Monoclinic HfZr3Ni6 from first principles

HfZr3Ni6 was modelled from Sc2Ni3 (Cmce) by replacing Sc by Zr, then replacing 25% of the Zr by Hf in an ordered pattern.

Method
Structure relaxed by r2SCAN in our DFT code. Also run on that structure: LDA (VASP). Relaxed separately: the hybrid HSE06 (our DFT code) and the machine-learned potential PET-OMat-S.

Computing times, on virtual CPUs of a shared AMD EPYC server
Method | k-points | One run
r2SCAN (our DFT code) | 7×7×4 | 2.4 min on 1 CPU
LDA (VASP) | 7×7×4 | not given
r2SCAN+rVV10 (our DFT code) | 7×7×4 | 86 s on 1 CPU
HSE06 (our DFT code) | 7×7×4 | 2.3 min on 6 CPUs
PET-OMat-S | n/a | under 1 s on 1 CPU
One run is the wall time to compute the 10-atom cell from scratch, at fixed geometry with those k-points, plus any analysis of its bands, orbitals and charges, which differs between methods.

The properties listed below are for a state with no moment on Ni. HSE06 tends to make a metal's bands too wide and its moments too large, so a GGA is often nearer to measurement. The density of states is a broadened average over interpolated bands, and can be 20% or more from the value at the Fermi level itself.

Properties
Formation energy (eV/atom): r2SCAN gives −0.382, HSE06 gives −0.321, PET-OMat-S gives −0.410
Volume per atom (Å³): r2SCAN gives 15.09, HSE06 gives 15.10, PET-OMat-S gives 15.29
Bulk modulus (GPa): PET-OMat-S gives 150
Density of states within 0.4 eV of E_F (states/eV per atom): r2SCAN gives 0.93, HSE06 gives 0.70, LDA gives 1.01

It has no band gap in r2SCAN, and the states at the Fermi level are mainly Ni d and Zr d. It has none in HSE06 either.

Stability
At 0 K, PET-OMat-S finds no imaginary vibration in a supercell of 80 atoms.

Structure
Monoclinic, Cm (No. 8), with a = 8.530 Å, b = 4.940 Å, c = 7.163 Å, β = 90.2°
Hf 2a (0.341, 0, 0.901)
Zr 2a (0.663, 0, 0.095), 2a (0.160, 0, 0.402), 2a (0.841, 0, 0.600)
Ni 2a (0.497, 0, 0.503), 2a (0.996, 0, 0.998), 4b (0.101, 0.250, 0.752), 4b (0.400, 0.248, 0.249)